Tetragonal CuBaOH from first principles

This crystal was modelled from LiBaOH (P4/nmm) by replacing Li by Cu.

How was it computed?
The geometry is from r2SCAN (VASP, 520 eV cutoff) under symmetry constraints. Values from PBEsol (VASP) and the machine-learned potential MACE-MPA-0 follow a separate relaxation.

Computing times, on virtual CPUs of a shared Intel Xeon server
Method | k-points | One run
r2SCAN (VASP) | 9×9×5 | 3.7 min on 2 CPUs
PBEsol (VASP) | 9×9×5 | 2.5 min on 1 CPU
HSE06 (VASP) | 8×8×6 | 16 min on 16 CPUs
MACE-MPA-0 | n/a | under 1 s on 1 CPU
One run is the wall time to compute the 8-atom cell from scratch, at fixed geometry with those k-points, plus any analysis of its bands, orbitals and charges, which differs between methods. HSE06 (VASP) takes its exact exchange from every second k-point along each axis.

A machine-learned potential finds that this structure, once disturbed, distorts and gains at least 98 meV per atom. The density of states is a broadened average over interpolated bands, and can be 20% or more from the value at the Fermi level itself.

What does the calculation predict?
Property | Method and value
Formation energy (eV/atom) | r2SCAN gives −1.245, PBEsol gives −1.193, MACE-MPA-0 gives −1.158
Volume per atom (Å³) | r2SCAN gives 14.23, PBEsol gives 13.79, MACE-MPA-0 gives 14.88
Density of states at E_F (states/eV per atom) | r2SCAN gives 0.07, PBEsol gives 0.10

It has no band gap in r2SCAN. It has none in HSE06 either.

What is known of its stability?
At 0 K, MACE-MPA-0 finds it unstable, with imaginary vibration at the zone centre (down to 561i cm⁻¹).

Where are the atoms?
The crystal is tetragonal (P4/nmm). Its primitive cell in JSON:
{"lattice_angstrom": [[3.7842, 0.0, 0.0], [0.0, 3.7842, 0.0], [0.0, 0.0, 7.9495]], "species": ["H", "H", "Cu", "Cu", "O", "O", "Ba", "Ba"], "fractional": [[0.0, 0.0, 0.0], [0.5, 0.5, 0.0], [0.5, 0.0, 0.0676], [0.0, 0.5, 0.9324], [0.5, 0.0, 0.3299], [0.0, 0.5, 0.6701], [0.5, 0.0, 0.6784], [0.0, 0.5, 0.3216]]}